Relaxed structures: Sb

Films of Sb with (11-20) faces were cut to different thicknesses. Each has the bulk's composition, and bare surfaces. The in-plane lattice was held at the bulk's, and all atoms relaxed.

The (11-20) surface of Sb (R-3m), 8.7 Å film, relaxed in PBE:
8
Lattice="6.352 0.0014 0 -0.3187 4.5915 0 0 0 19.5624" pbc="T T F"
Sb 1.435 0.013 6.609
Sb 4.598 4.58 6.609
Sb 1.56 2.28 8.443
Sb 4.474 2.313 8.443
Sb 1.457 0.017 11.12
Sb 4.576 4.576 11.12
Sb 1.582 2.284 12.953
Sb 4.452 2.309 12.953
